Relaxed structures: MnFe2Pd3Ni6

Biaxial strain was applied to MnFe2Pd3Ni6 in the (001) plane. Positive strain is tensile. Indices refer to the conventional cell of the ordered crystal (Pmm2). On the tetragonal axes of the simpler crystal in which Ni and Pd aren't told apart, (001) is of the type {001}. The atoms and the rest of the lattice relaxed, so that the only stress is the imposed one.

MnFe2Pd3Ni6 (Pmm2), +0.8% biaxial strain in the (001) plane, spin-polarized, relaxed in PBEsol:
{"group": "Pmm2", "cell": {"a": 3.638, "b": 3.655, "c": 10.808}, "sites": [["Fe", "1a", 0, 0, 0.0002], ["Fe", "1a", 0, 0, 0.3332], ["Mn", "1a", 0, 0, 0.6666], ["Ni", "1b", 0, 0.5, 0.8382], ["Ni", "1c", 0.5, 0, 0.1665], ["Ni", "1c", 0.5, 0, 0.4953], ["Ni", "1d", 0.5, 0.5, 0.0012], ["Ni", "1d", 0.5, 0.5, 0.332], ["Ni", "1d", 0.5, 0.5, 0.6669], ["Pd", "1b", 0, 0.5, 0.1667], ["Pd", "1b", 0, 0.5, 0.4975], ["Pd", "1c", 0.5, 0, 0.8358]]}

MnFe2Pd3Ni6 (Pmm2), +1.6% biaxial strain in the (001) plane, spin-polarized, relaxed in PBEsol:
{"group": "Pmm2", "cell": {"a": 3.667, "b": 3.684, "c": 10.708}, "sites": [["Fe", "1a", 0, 0, 0.0002], ["Fe", "1a", 0, 0, 0.3332], ["Mn", "1a", 0, 0, 0.6666], ["Ni", "1b", 0, 0.5, 0.8383], ["Ni", "1c", 0.5, 0, 0.1665], ["Ni", "1c", 0.5, 0, 0.4952], ["Ni", "1d", 0.5, 0.5, 0.0012], ["Ni", "1d", 0.5, 0.5, 0.3319], ["Ni", "1d", 0.5, 0.5, 0.6669], ["Pd", "1b", 0, 0.5, 0.1666], ["Pd", "1b", 0, 0.5, 0.4974], ["Pd", "1c", 0.5, 0, 0.8359]]}

MnFe2Pd3Ni6 (Pmm2), +2.4% biaxial strain in the (001) plane, spin-polarized, relaxed in PBEsol:
{"group": "Pmm2", "cell": {"a": 3.696, "b": 3.713, "c": 10.607}, "sites": [["Fe", "1a", 0, 0, 0.0003], ["Fe", "1a", 0, 0, 0.3332], ["Mn", "1a", 0, 0, 0.6666], ["Ni", "1b", 0, 0.5, 0.8385], ["Ni", "1c", 0.5, 0, 0.1665], ["Ni", "1c", 0.5, 0, 0.495], ["Ni", "1d", 0.5, 0.5, 0.0012], ["Ni", "1d", 0.5, 0.5, 0.3319], ["Ni", "1d", 0.5, 0.5, 0.6669], ["Pd", "1b", 0, 0.5, 0.1666], ["Pd", "1b", 0, 0.5, 0.4973], ["Pd", "1c", 0.5, 0, 0.836]]}

MnFe2Pd3Ni6 (Pmm2), +2.4% biaxial strain in the (001) plane, other dimensions held, spin-polarized, relaxed in PBEsol:
{"group": "Pmm2", "cell": {"a": 3.696, "b": 3.713, "c": 10.907}, "sites": [["Fe", "1a", 0, 0, 0.0002], ["Fe", "1a", 0, 0, 0.3332], ["Mn", "1a", 0, 0, 0.6666], ["Ni", "1b", 0, 0.5, 0.839], ["Ni", "1c", 0.5, 0, 0.1664], ["Ni", "1c", 0.5, 0, 0.4945], ["Ni", "1d", 0.5, 0.5, 0.0013], ["Ni", "1d", 0.5, 0.5, 0.3318], ["Ni", "1d", 0.5, 0.5, 0.6669], ["Pd", "1b", 0, 0.5, 0.1667], ["Pd", "1b", 0, 0.5, 0.4971], ["Pd", "1c", 0.5, 0, 0.8362]]}
